Relaxed structures: MnFe2Ni9

Biaxial strain was applied to MnFe2Ni9 in the (001) plane. Positive strain is tensile. The atoms and the rest of the lattice relaxed, so that the only stress is the imposed one.

MnFe2Ni9 (P4/mmm), -0.8% biaxial strain in the (001) plane, spin-polarized, relaxed in PBEsol (Quantum ESPRESSO):
{"group": "P4/mmm", "cell": {"a": 3.468, "c": 10.577}, "sites": [["Fe", "2g", 0, 0, 0.3334], ["Mn", "1a", 0, 0, 0], ["Ni", "1c", 0.5, 0.5, 0], ["Ni", "2e", 0, 0.5, 0.5], ["Ni", "2h", 0.5, 0.5, 0.3347], ["Ni", "4i", 0, 0.5, 0.1696]]}

MnFe2Ni9 (P4/mmm), +0.8% biaxial strain in the (001) plane, spin-polarized, relaxed in PBEsol (Quantum ESPRESSO):
{"group": "P4/mmm", "cell": {"a": 3.524, "c": 10.384}, "sites": [["Fe", "2g", 0, 0, 0.3334], ["Mn", "1a", 0, 0, 0], ["Ni", "1c", 0.5, 0.5, 0], ["Ni", "2e", 0, 0.5, 0.5], ["Ni", "2h", 0.5, 0.5, 0.3346], ["Ni", "4i", 0, 0.5, 0.1697]]}

MnFe2Ni9 (P4/mmm), +1.6% biaxial strain in the (001) plane, spin-polarized, relaxed in PBEsol (Quantum ESPRESSO):
{"group": "P4/mmm", "cell": {"a": 3.552, "c": 10.288}, "sites": [["Fe", "2g", 0, 0, 0.3334], ["Mn", "1a", 0, 0, 0], ["Ni", "1c", 0.5, 0.5, 0], ["Ni", "2e", 0, 0.5, 0.5], ["Ni", "2h", 0.5, 0.5, 0.3346], ["Ni", "4i", 0, 0.5, 0.1698]]}

MnFe2Ni9 (P4/mmm), +1.6% biaxial strain in the (001) plane, other dimensions held, spin-polarized, relaxed in PBEsol (Quantum ESPRESSO):
{"group": "P4/mmm", "cell": {"a": 3.552, "c": 10.479}, "sites": [["Fe", "2g", 0, 0, 0.3333], ["Mn", "1a", 0, 0, 0], ["Ni", "1c", 0.5, 0.5, 0], ["Ni", "2e", 0, 0.5, 0.5], ["Ni", "2h", 0.5, 0.5, 0.3346], ["Ni", "4i", 0, 0.5, 0.1699]]}
